Relaxed structures: Pt3Zn

One point defect at a time was put into Pt3Zn: Pt-on-Zn antisite; Pt vacancy; Zn-on-Pt antisite. The perfect cell has 32 atoms. Its lattice was held, and the atoms relaxed.

A neutral Pt-on-Zn antisite in Pt3Zn (Pm-3m), 32-atom cell, relaxed in PBEsol (VASP):
{"group": "Pm-3m", "cell": {"a": 7.749}, "sites": [["Pt", "1a", 0, 0, 0], ["Pt", "12i", 0, 0.251, 0.251], ["Pt", "12j", 0.2509, 0.2509, 0.5], ["Zn", "1b", 0.5, 0.5, 0.5], ["Zn", "3c", 0, 0.5, 0.5], ["Zn", "3d", 0, 0, 0.5]]}

A neutral Pt vacancy in Pt3Zn (Pm-3m), 32-atom cell, relaxed in PBEsol (VASP):
{"group": "P4/mmm", "cell": {"a": 7.749, "c": 7.749}, "sites": [["Pt", "1b", 0, 0, 0.5], ["Pt", "1c", 0.5, 0.5, 0], ["Pt", "1d", 0.5, 0.5, 0.5], ["Pt", "2e", 0, 0.5, 0.5], ["Pt", "2f", 0, 0.5, 0], ["Pt", "8s", 0, 0.2457, 0.2472], ["Pt", "8t", 0.2493, 0.5, 0.2485], ["Zn", "4j", 0.2427, 0.2427, 0], ["Zn", "4k", 0.2507, 0.2507, 0.5]]}

A neutral Zn-on-Pt antisite in Pt3Zn (Pm-3m), 32-atom cell, relaxed in PBEsol (VASP):
{"group": "P4/mmm", "cell": {"a": 7.749, "c": 7.749}, "sites": [["Pt", "1b", 0, 0, 0.5], ["Pt", "1c", 0.5, 0.5, 0], ["Pt", "1d", 0.5, 0.5, 0.5], ["Pt", "2e", 0, 0.5, 0.5], ["Pt", "2f", 0, 0.5, 0], ["Pt", "8s", 0, 0.2472, 0.2449], ["Pt", "8t", 0.2492, 0.5, 0.2512], ["Zn", "1a", 0, 0, 0], ["Zn", "4j", 0.2535, 0.2535, 0], ["Zn", "4k", 0.2488, 0.2488, 0.5]]}
